Relaxed structures: Mg2Co3CuO8

In Mg2Co3CuO8, one Co atom in 6 was replaced by Rh or Ir. All runs used one cell of 28 atoms, in which the atoms and the lattice relaxed.

Mg2Co3CuO8 (R3m), spin-polarized, relaxed in r2SCAN:
{"group": "R3m", "cell": {"a": 5.703, "c": 14.288}, "sites": [["Co", "9b", 0.1667, 0.3335, 0.4511], ["Cu", "3a", 0, 0, 0.9996], ["Mg", "3a", 0, 0, 0.2396], ["Mg", "3a", 0, 0, 0.6159], ["O", "3a", 0, 0, 0.3802], ["O", "3a", 0, 0, 0.855], ["O", "9b", 0.0291, 0.5146, 0.3791], ["O", "9b", 0.1813, 0.3626, 0.1897]]}

Mg2Co3CuO8 (R3m), spin-polarized, relaxed in PBEsol:
{"group": "R3m", "cell": {"a": 5.711, "c": 14.209}, "sites": [["Co", "9b", 0.167, 0.334, 0.4509], ["Cu", "3a", 0, 0, 0.9982], ["Mg", "3a", 0, 0, 0.2389], ["Mg", "3a", 0, 0, 0.6166], ["O", "3a", 0, 0, 0.3812], ["O", "3a", 0, 0, 0.8545], ["O", "9b", 0.0292, 0.5146, 0.38], ["O", "9b", 0.1818, 0.3636, 0.1893]]}

Mg2Co3CuO8 (R3m), spin-polarized, relaxed in r2SCAN+rVV10:
{"group": "R3m", "cell": {"a": 5.688, "c": 14.245}, "sites": [["Co", "9b", 0.1668, 0.3335, 0.4511], ["Cu", "3a", 0, 0, 0.9991], ["Mg", "3a", 0, 0, 0.2398], ["Mg", "3a", 0, 0, 0.616], ["O", "3a", 0, 0, 0.3802], ["O", "3a", 0, 0, 0.8552], ["O", "9b", 0.0288, 0.5144, 0.379], ["O", "9b", 0.1811, 0.3623, 0.1898]]}

Mg2Co3CuO8 (R3m), spin-polarized, relaxed in HSE12s:
{"group": "R3m", "cell": {"a": 5.649, "c": 14.259}, "sites": [["Co", "9b", 0.1687, 0.3374, 0.2146], ["Cu", "3a", 0, 0, 0.0025], ["Mg", "3a", 0, 0, 0.3848], ["Mg", "3a", 0, 0, 0.7593], ["O", "3a", 0, 0, 0.1445], ["O", "3a", 0, 0, 0.6185], ["O", "9b", 0.0287, 0.5143, 0.1427], ["O", "9b", 0.1765, 0.353, 0.9561]]}

Mg2Co3CuO8 (R3m), spin-polarized, relaxed in HSE06:
{"group": "R3m", "cell": {"a": 5.68, "c": 14.322}, "sites": [["Co", "9b", 0.0022, 0.5011, 0.1183], ["Cu", "3a", 0, 0, 0.9995], ["Mg", "3a", 0, 0, 0.2401], ["Mg", "3a", 0, 0, 0.6149], ["O", "3a", 0, 0, 0.3811], ["O", "3a", 0, 0, 0.855], ["O", "9b", 0.0246, 0.5123, 0.3782], ["O", "9b", 0.1812, 0.3623, 0.1899]]}

Rh substituting for Co in Mg2Co3CuO8 (R3m), 1 in 6, spin-polarized, relaxed in r2SCAN:
28
Lattice="-5.7764 0.0261 0.0123 2.9108 -4.9895 -0.0123 2.8757 -1.6603 9.5342" pbc="T T T"
Cu -5.759 0.016 0.052
Mg -2.913 -1.627 0.749
Mg 0.006 -3.312 1.376
O -1.577 -2.399 2.048
O 0.017 -5.118 2.067
O 2.906 -4.987 2.076
O 1.575 -2.419 2.067
Co -2.878 -3.302 3.088
Co -4.335 -0.806 3.095
Co -1.445 -0.82 3.088
O -1.555 -4.21 4.098
O 1.59 -4.227 4.107
O -2.889 -1.641 4.092
O 0.003 -1.512 4.098
Cu 0.019 -3.32 4.732
Mg 2.93 -5.001 5.462
Mg -2.903 -1.633 6.096
O 1.612 -5.794 6.762
O 4.226 -5.749 6.809
O 2.958 -3.462 6.762
O -0.069 -3.269 6.817
Co -1.442 -4.132 7.855
Rh 1.441 -4.141 7.854
Co -0.008 -1.648 7.855
O 2.956 -5.016 8.888
O -0.072 -4.829 8.936
O -1.336 -2.537 8.882
O 1.28 -2.486 8.936

Rh substituting for Co in Mg2Co3CuO8 (R3m), 1 in 6, spin-polarized, relaxed in PBEsol:
28
Lattice="-5.7851 0.0282 0.0104 2.917 -4.9959 -0.0104 2.8836 -1.6649 9.4785" pbc="T T T"
Cu 2.931 -5.004 0.045
Mg -2.916 -1.628 0.735
Mg 0.007 -3.316 1.382
O -1.582 -2.399 2.04
O 0.023 -5.13 2.061
O 2.918 -4.997 2.072
O 1.586 -2.423 2.061
Co -2.878 -3.309 3.071
Co -4.339 -0.806 3.076
Co -1.441 -0.821 3.071
O -1.553 -4.216 4.061
O 1.598 -4.235 4.072
O -2.89 -1.643 4.053
O 0.007 -1.515 4.061
Cu 0.024 -3.326 4.72
Mg 2.938 -5.008 5.42
Mg -2.909 -1.632 6.068
O 1.621 -5.803 6.727
O 2.968 -3.471 6.727
O 4.23 -5.754 6.779
O -0.064 -3.275 6.789
Co -1.442 -4.135 7.811
Rh 1.447 -4.147 7.808
Co -0.008 -1.652 7.811
O 2.96 -5.021 8.826
O -1.335 -2.541 8.822
O -0.074 -4.834 8.872
O 1.281 -2.487 8.872

Rh substituting for Co in Mg2Co3CuO8 (R3m), 1 in 6, spin-polarized, relaxed in r2SCAN+rVV10:
28
Lattice="-5.762 0.0268 0.0135 2.9042 -4.9766 -0.0135 2.8667 -1.6551 9.5039" pbc="T T T"
Cu -5.743 0.016 0.058
Mg -2.905 -1.622 0.746
Mg 0.005 -3.303 1.367
O -1.572 -2.392 2.04
O 0.017 -5.103 2.058
O 2.899 -4.974 2.066
O 1.57 -2.413 2.058
Co -2.871 -3.293 3.078
Co -4.324 -0.803 3.086
Co -1.441 -0.817 3.078
O -1.549 -4.198 4.087
O 1.585 -4.215 4.095
O -2.883 -1.636 4.08
O 0.004 -1.509 4.087
Cu 0.019 -3.311 4.728
Mg 2.922 -4.987 5.442
Mg -2.899 -1.626 6.074
O 1.605 -5.78 6.737
O 2.95 -3.45 6.737
O 4.216 -5.734 6.785
O -0.071 -3.259 6.792
Co -1.44 -4.12 7.83
Rh 1.436 -4.129 7.829
Co -0.01 -1.643 7.83
O 2.948 -5.002 8.86
O -0.074 -4.816 8.911
O -1.336 -2.529 8.856
O 1.276 -2.477 8.911

Rh substituting for Co in Mg2Co3CuO8 (R3m), 1 in 6, spin-polarized, relaxed in HSE12s:
28
Lattice="-5.7526 0.0269 0.0055 2.8997 -4.9685 -0.0055 2.8753 -1.6601 9.5308" pbc="T T T"
Cu -5.619 -0.05 0.148
Mg -2.896 -1.622 0.724
Mg -0.018 -3.284 1.369
O -0.022 -5.083 2.037
O 1.538 -2.381 2.037
O 2.825 -4.925 2.075
O -1.599 -2.371 2.058
Co -2.91 -3.247 3.06
Co -4.345 -0.786 3.064
Co -1.496 -0.798 3.06
O 1.53 -4.178 4.058
O -1.593 -4.149 4.106
O -2.915 -1.612 4.074
O -0.056 -1.488 4.106
Cu -0.168 -3.197 4.836
Mg 3.015 -5.035 5.498
Mg -2.85 -1.649 6.086
O 1.646 -5.769 6.768
O 4.27 -5.76 6.812
O 2.966 -3.483 6.768
O 0.004 -3.297 6.816
Co -1.386 -4.15 7.851
Rh 1.49 -4.155 7.853
Co 0.048 -1.666 7.851
O 2.978 -5.014 8.877
O 0.036 -4.837 8.918
O 1.354 -2.554 8.918
O -1.289 -2.55 8.856

Ir substituting for Co in Mg2Co3CuO8 (R3m), 1 in 6, spin-polarized, relaxed in r2SCAN:
28
Lattice="-5.7932 0.0223 0.0414 2.9159 -5.0059 -0.0414 2.836 -1.6374 9.5077" pbc="T T T"
Cu -5.695 -0.034 0.17
Mg -2.931 -1.63 0.754
Mg -0.018 -3.312 1.378
O -0.018 -5.128 2.04
O 1.555 -2.404 2.04
O 2.861 -4.974 2.051
O -1.604 -2.396 2.057
Co -2.917 -3.299 3.09
Co -4.374 -0.797 3.106
Co -1.479 -0.808 3.09
O -1.585 -4.22 4.091
O 1.565 -4.226 4.077
O -2.925 -1.633 4.094
O -0.015 -1.5 4.091
Cu -0.005 -3.319 4.694
Mg 2.919 -5.008 5.414
Mg -2.958 -1.614 6.096
O 1.569 -5.778 6.726
O 2.911 -3.453 6.726
O 4.203 -5.749 6.763
O -0.11 -3.259 6.807
Co -1.483 -4.128 7.842
Ir 1.41 -4.137 7.831
Co -0.043 -1.635 7.842
O 2.932 -5.015 8.853
O -0.073 -4.83 8.916
O -1.38 -2.526 8.852
O 1.269 -2.506 8.916

Ir substituting for Co in Mg2Co3CuO8 (R3m), 1 in 6, spin-polarized, relaxed in PBEsol (doubtful):
28
Lattice="-5.8215 0.0483 -0.0008 2.9526 -5.0174 0.0008 2.9257 -1.6892 9.4533" pbc="T T T"
Cu 0.028 -0.016 0.088
Mg -2.941 -1.615 0.731
Mg 0.014 -3.321 1.405
O -1.59 -2.394 2.01
O 0.053 -5.142 2.063
O 2.966 -5.025 2.078
O 1.611 -2.444 2.063
Co -2.879 -3.31 3.056
Co -4.359 -0.796 3.057
Co -1.441 -0.821 3.056
O -1.546 -4.211 4.04
O -2.899 -1.639 4.033
O 0.004 -1.525 4.04
O 1.641 -4.26 4.085
Cu 0.048 -3.34 4.662
Mg 2.994 -5.041 5.402
Mg -2.922 -1.626 6.034
O 1.655 -5.828 6.739
O 4.283 -5.785 6.745
O 3.006 -3.489 6.739
O -0.035 -3.293 6.781
Ir 1.485 -4.17 7.8
Co -1.42 -4.15 7.791
Co 0.015 -1.665 7.791
O 3.015 -5.053 8.813
O -0.035 -4.868 8.816
O -1.311 -2.556 8.812
O 1.33 -2.505 8.816

Ir substituting for Co in Mg2Co3CuO8 (R3m), 1 in 6, spin-polarized, relaxed in r2SCAN+rVV10:
28
Lattice="-5.7779 0.0224 0.0458 2.9083 -4.9926 -0.0458 2.821 -1.6287 9.4754" pbc="T T T"
Cu -5.677 -0.036 0.179
Mg -2.925 -1.625 0.752
Mg -0.021 -3.301 1.368
O -0.021 -5.111 2.029
O 2.848 -4.958 2.04
O -1.601 -2.389 2.049
O 1.546 -2.396 2.029
Co -2.912 -3.288 3.081
Co -4.366 -0.793 3.099
Co -1.478 -0.804 3.081
O -1.583 -4.207 4.08
O 1.556 -4.212 4.063
O -2.921 -1.627 4.083
O -0.018 -1.496 4.08
Cu -0.007 -3.309 4.685
Mg 2.907 -4.992 5.392
Mg -2.956 -1.607 6.075
O 1.559 -5.761 6.698
O 4.189 -5.732 6.736
O 2.899 -3.44 6.698
O -0.118 -3.245 6.781
Co -1.484 -4.115 7.816
Ir 1.401 -4.122 7.804
Co -0.048 -1.628 7.816
O 2.922 -5 8.823
O -1.385 -2.514 8.822
O -0.079 -4.815 8.89
O 1.261 -2.494 8.89
